Relaxed structures: CdZn5O6

One point defect at a time was put into CdZn5O6: O vacancy (site 3 of 4); Zn vacancy (site 3 of 3). The perfect cell has 24 atoms. Its lattice was held, and the atoms relaxed.

CdZn5O6 (R3), relaxed in PBEsol+D3(BJ) (SIESTA):
{"group": "R3", "cell": {"a": 5.69, "c": 15.684}, "sites": [["Cd", "3a", 0, 0, 0.1723], ["O", "3a", 0, 0, 0.033], ["O", "3a", 0, 0, 0.3665], ["O", "3a", 0, 0, 0.7102], ["O", "9b", 0.006, 0.3685, 0.2089], ["Zn", "3a", 0, 0, 0.493], ["Zn", "3a", 0, 0, 0.8361], ["Zn", "9b", 0.0042, 0.3274, 0.6672]]}

A neutral O vacancy (site 3 of 4) in CdZn5O6 (R3), 24-atom cell, relaxed in PBEsol (VASP):
23
Lattice="2.8584 4.9509 0 5.7168 0 0 0 -3.3006 -10.5969" pbc="T T T"
Zn 4.826 -1.647 -10.568
Zn 7.588 0.052 -10.568
Zn 4.736 1.595 -10.568
O 4.979 -1.675 -8.575
O 1.82 0.199 -8.575
O 4.635 1.477 -8.575
Cd 2.858 -1.65 -8.045
Zn 5.717 0 -7.851
Zn 2.858 1.65 -7.673
O 2.858 -1.65 -5.83
O 5.717 0 -5.831
Zn 2.015 0.124 -5.371
Zn 4.602 1.683 -5.371
Zn 7.675 3.144 -5.371
O 2.106 0.043 -3.388
O 4.626 1.803 -3.388
O 7.559 3.105 -3.388
Cd 5.717 0 -2.803
Zn 5.717 3.301 -2.715
Zn 2.858 1.65 -2.529
O 5.717 3.301 -0.691
O 5.717 0 -0.592
O 2.858 1.65 -0.521

A neutral O vacancy (site 3 of 4) in CdZn5O6 (R3), 24-atom cell, relaxed in PBEsol+D3(BJ) (SIESTA):
23
Lattice="2.8452 4.928 0 5.6904 0 0 0 -3.2853 -10.4563" pbc="T T T"
Zn 4.822 -1.644 -10.427
Zn 7.548 0.069 -10.427
Zn 4.701 1.574 -10.427
O 4.973 -1.674 -8.443
O 1.808 0.216 -8.443
O 4.599 1.458 -8.443
Cd 2.845 -1.643 -7.972
Zn 5.69 0 -7.719
Zn 2.845 1.643 -7.521
O 2.845 -1.643 -5.763
O 5.69 0 -5.715
Zn 2.027 0.141 -5.322
Zn 4.555 1.685 -5.322
Zn 7.644 3.102 -5.322
O 2.113 0.053 -3.349
O 4.588 1.803 -3.349
O 7.525 3.072 -3.349
Cd 5.69 0 -2.832
Zn 5.69 3.285 -2.698
Zn 2.845 1.643 -2.462
O 5.69 3.285 -0.684
O 5.69 0 -0.621
O 2.845 1.643 -0.467

A neutral Zn vacancy (site 3 of 3) in CdZn5O6 (R3), 24-atom cell, spin-polarized, relaxed in PBEsol (VASP):
23
Lattice="2.8584 4.9509 0 5.7168 0 0 0 -3.3006 -10.5969" pbc="T T T"
O 5.021 -1.629 -8.606
O 1.758 0.212 -8.606
O 4.654 1.417 -8.606
Cd 2.858 -1.65 -8.185
Zn 2.858 1.65 -7.943
Zn 5.717 0 -7.832
O 2.858 -1.65 -5.968
O 2.858 1.65 -5.971
O 5.717 0 -5.865
Zn 1.957 0.002 -5.311
Zn 4.736 1.694 -5.311
Zn 7.599 3.254 -5.311
O 2.017 -0.107 -3.399
O 4.801 1.8 -3.399
O 7.474 3.257 -3.399
Cd 5.717 0 -2.725
Zn 5.717 3.301 -2.681
O 5.717 3.301 -0.694
O 5.717 0 -0.528
O 2.858 1.65 -0.056
Zn 4.803 1.672 -0.008
Zn 7.584 3.323 -0.008
Zn 4.764 4.906 -0.008

A neutral Zn vacancy (site 3 of 3) in CdZn5O6 (R3), 24-atom cell, spin-polarized, relaxed in PBEsol+D3(BJ) (SIESTA):
23
Lattice="2.8452 4.928 0 5.6904 0 0 0 -3.2853 -10.4563" pbc="T T T"
O 4.997 -1.611 -8.49
O 1.742 0.205 -8.49
O 4.641 1.406 -8.49
Cd 2.845 -1.643 -8.103
Zn 2.845 1.643 -7.859
Zn 5.69 0 -7.693
O 2.845 -1.643 -5.887
O 2.845 1.643 -5.904
O 5.69 0 -5.728
Zn 1.963 0.009 -5.239
Zn 4.701 1.695 -5.239
Zn 7.562 3.224 -5.239
O 2.065 -0.032 -3.318
O 4.686 1.805 -3.318
O 7.475 3.156 -3.318
Cd 5.69 0 -2.742
Zn 5.69 3.285 -2.653
O 5.69 3.285 -0.688
O 5.69 0 -0.548
O 2.845 1.643 -0.057
Zn 4.792 1.664 -0.029
Zn 7.544 3.318 -0.029
Zn 4.736 4.874 -0.029
